Cubic ScLi4Sn from first principles

ScLi4Sn was modelled from ScCu4Sn (F-43m) by replacing Cu by Li.

Method
We optimised the atoms and lattice with plane-wave r2SCAN in VASP, keeping the symmetry. We then ran RPA@r2SCAN (VASP) on the result. For comparison we relaxed it with PBEsol (VASP) and the machine-learned potential SevenNet-0.

Computing times, on virtual CPUs of a shared Intel Xeon server
Method | k-points | One run
r2SCAN (VASP) | 9×9×9 | not given
r2SCAN (GPAW) | 9×9×9 | 1.9 min on 2 CPUs
PBEsol (VASP) | 9×9×9 | not given
revTPSS (VASP) | 9×9×9 | not given
r2SCAN-L (VASP) | 9×9×9 | not given
RPA@r2SCAN (VASP) | n/a | not given
SevenNet-0 | n/a | under 1 s on 1 CPU
One run is the wall time to compute the 6-atom cell from scratch, at fixed geometry with those k-points, plus any analysis of its bands, orbitals and charges, which differs between methods. The RPA's time for a cell covers about twenty starts of its program, on the primitive cell and several k-meshes, which count as one run.

The RPA's numerical error is about 5 meV per atom in a crystal with a clear gap and 15 in one without, or at times three times that, so it doesn't resolve smaller differences. The density of states is a broadened average over interpolated bands, and can be 20% or more from the value at the Fermi level itself.

Structure
The crystal is cubic (F-43m). Its primitive cell in POSCAR format:
ScLi4Sn
1.0
0 3.7797 3.7797
3.7797 0 3.7797
3.7797 3.7797 0
Sc Li Sn
1 4 1
Direct
0 0 0
0.3757 0.873 0.3757
0.3757 0.3757 0.873
0.3757 0.3757 0.3757
0.873 0.3757 0.3757
0.75 0.75 0.75

Properties
Method | Formation energy (eV/atom) | Volume per atom (Å³) | Bulk modulus (GPa) | Density of states at E_F (states/eV per atom)
r2SCAN | −0.129 | 18.00 | n/a | 0.82
PBEsol | −0.138 | 17.51 | n/a | 0.84
RPA@r2SCAN | −0.126 | n/a | n/a | n/a
SevenNet-0 | −0.229 | 17.28 | 41 | n/a

It has no band gap in r2SCAN, and the states at the Fermi level are mainly Sc d.

Stability
At 0 K, SevenNet-0 finds no imaginary vibration in a supercell of 48 atoms.